Crystal record: WMo3O12 (Amm2)

The starting structure is that of MoO3 (Cmcm), with 1/4 of the Mo replaced by W in one ordered arrangement.

Method
Structure relaxed by rev-vdW-DF2 in the program VASP.

Computing times, on virtual CPUs of a shared server
Method | k-points | One run
rev-vdW-DF2 (VASP) | 7×4×7 | 2.6 min on 6 CPUs
One run is the wall time to compute the 16-atom cell from scratch, at fixed geometry with those k-points, plus any analysis of its bands, orbitals and charges, which differs between methods.

Spin-orbit coupling is left out of the properties listed below, though the crystal holds W.

Structure
The crystal is orthorhombic (Amm2). Its primitive cell in extended XYZ format, in Å:
16
Lattice="0 -3.773 0 7.5104 0 0 0 1.8865 7.1852" pbc="T T T"
O 5.627 0 0.979
O 0 -1.887 6.228
O 5.633 0 5.979
O 0 -1.887 1.186
O 5.626 -1.887 4.015
O 0 0 3.187
O 1.883 0 0.979
O 3.755 -1.887 6.205
O 1.877 0 5.979
O 3.755 -1.887 1.209
O 1.884 -1.887 4.015
O 3.755 0 3.172
Mo 5.63 -1.887 5.691
Mo 1.88 -1.887 5.691
Mo 3.755 0 1.494
W 0 0 1.475

Mo has 5 O at 1.68 to 1.96 Å; W has 5 O at 1.71 to 1.95 Å.

Properties
Property | rev-vdW-DF2
Band gap (eV) | 0.13
Formation energy (eV/atom) | −2.103
Volume per atom (Å³) | 12.73

The hybrid HSE06@PBE in the program GPAW has no result, as it needs a gap in the underlying bands, and they have none.